Relaxed structures: Pd2NiZn

In Pd2NiZn, one Zn atom in 8 was replaced by Al or Cd. All runs used one cell of 32 atoms, in which the atoms and the lattice relaxed.

Pd2NiZn (P4/mmm), relaxed in r2SCAN:
{"group": "P4/mmm", "cell": {"a": 4.247, "c": 2.944}, "sites": [["Ni", "1a", 0, 0, 0], ["Pd", "2e", 0, 0.5, 0.5], ["Zn", "1c", 0.5, 0.5, 0]]}

Al substituting for Zn in Pd2NiZn (P4/mmm), 1 in 8, relaxed in r2SCAN:
{"group": "I4/mmm", "cell": {"a": 8.479, "c": 11.811}, "sites": [["Al", "2b", 0, 0, 0.5], ["Ni", "8f", 0.25, 0.25, 0.25], ["Ni", "8h", 0.2494, 0.2494, 0], ["Pd", "16n", 0, 0.2475, 0.3758], ["Pd", "16n", 0, 0.2509, 0.1251], ["Zn", "2a", 0, 0, 0], ["Zn", "4c", 0, 0.5, 0], ["Zn", "4d", 0, 0.5, 0.25], ["Zn", "4e", 0, 0, 0.2481]]}

Al substituting for Zn in Pd2NiZn (P4/mmm), 1 in 8, relaxed in PBEsol:
{"group": "I4/mmm", "cell": {"a": 8.464, "c": 11.674}, "sites": [["Al", "2b", 0, 0, 0.5], ["Ni", "8f", 0.25, 0.25, 0.25], ["Ni", "8h", 0.2494, 0.2494, 0], ["Pd", "16n", 0, 0.2477, 0.3757], ["Pd", "16n", 0, 0.2509, 0.1251], ["Zn", "2a", 0, 0, 0], ["Zn", "4c", 0, 0.5, 0], ["Zn", "4d", 0, 0.5, 0.25], ["Zn", "4e", 0, 0, 0.248]]}

Cd substituting for Zn in Pd2NiZn (P4/mmm), 1 in 8, spin-polarized, relaxed in r2SCAN (doubtful: the cells may be in different spin or electronic states, so their differences needn't come from the stated change):
{"group": "I4/mmm", "cell": {"a": 8.542, "c": 11.894}, "sites": [["Cd", "2b", 0, 0, 0.5], ["Ni", "8f", 0.25, 0.25, 0.25], ["Ni", "8h", 0.2494, 0.2494, 0.5], ["Pd", "16n", 0, 0.2488, 0.1243], ["Pd", "16n", 0, 0.2572, 0.3714], ["Zn", "2a", 0, 0, 0], ["Zn", "4c", 0, 0.5, 0], ["Zn", "4d", 0, 0.5, 0.25], ["Zn", "4e", 0, 0, 0.2504]]}

Cd substituting for Zn in Pd2NiZn (P4/mmm), 1 in 8, spin-polarized, relaxed in PBEsol:
{"group": "I4/mmm", "cell": {"a": 8.528, "c": 11.667}, "sites": [["Cd", "2b", 0, 0, 0.5], ["Ni", "8f", 0.25, 0.25, 0.25], ["Ni", "8h", 0.2494, 0.2494, 0.5], ["Pd", "16n", 0, 0.2489, 0.1245], ["Pd", "16n", 0, 0.257, 0.3717], ["Zn", "2a", 0, 0, 0], ["Zn", "4c", 0, 0.5, 0], ["Zn", "4d", 0, 0.5, 0.25], ["Zn", "4e", 0, 0, 0.2506]]}
